Orthorhombic TiNb2WSe8 from first principles

TiNb2WSe8 was derived from TaNb2WSe8 (Pmm2; itself made from WSe2 by substitution) by replacing Ta by V, then replacing V by Ti.

Our DFT code relaxed the cell in r2SCAN+D3(BJ), with our DFT code's soft PAW datasets, plane waves to 500 eV, Gaussian smearing of 0.1 eV. That geometry also served for the hybrid HSE06+D3(BJ) (our DFT code). A copy was also relaxed with rVV10 (our DFT code).

Computing times, on virtual CPUs of a shared AMD EPYC server
Method | k-points | One run
r2SCAN+D3(BJ) (our DFT code) | 9×3×5 | 2.5 min on 2 CPUs
r2SCAN+D3(BJ) (VASP) | 9×3×5 | not given
rVV10 (our DFT code) | 9×3×5 | 2 min on 2 CPUs
r2SCAN+rVV10 (our DFT code) | 9×3×5 | 2.3 min on 2 CPUs
HSE06+D3(BJ) (our DFT code) | 9×3×5 | 1.8 min on 16 CPUs
One run is the wall time to compute the 12-atom cell from scratch, at fixed geometry with those k-points, plus any analysis of its bands, orbitals and charges, which differs between methods.

r2SCAN+D3(BJ) tends to overstate a metal's moments. HSE06+D3(BJ) tends to make a metal's bands too wide and its moments too large, so a GGA is often nearer to measurement. The density of states is a broadened average over interpolated bands, and can be 20% or more from the value at the Fermi level itself. The spins were started parallel, and another order may lie lower.

The crystal is orthorhombic (Pmm2). Its primitive cell in POSCAR format:
TiNb2WSe8
1.0
3.4218 0 0
0 12.8822 0
0 0 5.939
Se Nb Ti W
8 2 1 1
Direct
0 0.625 0.6715
0.5 0.1271 0.8368
0 0.375 0.6715
0.5 0.8729 0.8368
0.5 0.6302 0.162
0 0.1287 0.3288
0.5 0.3698 0.162
0 0.8713 0.3288
0 0 0.6599
0 0.5 0.3235
0.5 0 0.1764
0.5 0.5 0.8419

Formation energy (eV/atom): r2SCAN+D3(BJ) gives −0.923, rVV10 gives −0.735
Spin moment per atom (μB): r2SCAN+D3(BJ) gives 0.13, HSE06+D3(BJ) gives 0.15, rVV10 gives 0.09
Volume per atom (Å³): r2SCAN+D3(BJ) gives 21.82, rVV10 gives 22.58
Density of states within 0.4 eV of E_F (states/eV per atom): r2SCAN+D3(BJ) gives 0.37, HSE06+D3(BJ) gives 0.18, rVV10 gives 0.53

It has no band gap in r2SCAN+D3(BJ), and the states at the Fermi level are mainly Nb d, Se p and W d. It has none in HSE06+D3(BJ) either. With 12×4×7 k-points in place of 9×3×5, r2SCAN+D3(BJ) gives a spin moment per atom of 0.10 μB.